Relaxed structures: SnZnSe2

In SnZnSe2, every Se atom was replaced by S or Te. Each began in the structure of SnZnSe2, and the atoms and the lattice relaxed within its symmetry.

SnZnSe2 (R3m), relaxed in rev-vdW-DF2 (Quantum ESPRESSO) (doubtful):
{"group": "R3m", "cell": {"a": 3.992, "c": 24.042}, "sites": [["Se", "3a", 0, 0, 0.1666], ["Se", "3a", 0, 0, 0.3709], ["Sn", "3a", 0, 0, 0.8941], ["Zn", "3a", 0, 0, 0.0108]]}

SnZnS2 (R3m), held on the lattice of SnZnSe2, relaxed in rev-vdW-DF2 (Quantum ESPRESSO):
{"group": "R3m", "cell": {"a": 3.992, "c": 24.042}, "sites": [["S", "3a", 0, 0, 0.1566], ["S", "3a", 0, 0, 0.3577], ["Sn", "3a", 0, 0, 0.882], ["Zn", "3a", 0, 0, 0.0461]]}
